Relaxed structures: CrTe

Films of CrTe with (11-20) faces were cut to different thicknesses. Each has the bulk's composition, and bare surfaces. The in-plane lattice was held at the bulk's, and all atoms relaxed.

The (11-20) surface of CrTe (P63/mmc), 6.0 Å film, spin-polarized, relaxed in PBEsol (Quantum ESPRESSO):
12
Lattice="7.0166 0 0 0 5.999 0 0 0 17.0288" pbc="T T F"
Te 5.764 1.5 6.432
Te 1.253 4.499 6.432
Cr 3.508 0 6.697
Cr 3.508 3 6.697
Cr 0 0 8.514
Te 2.231 1.5 8.514
Cr 0 3 8.514
Te 4.785 4.499 8.514
Cr 3.508 0 10.332
Cr 3.508 3 10.332
Te 5.764 1.5 10.597
Te 1.253 4.499 10.597
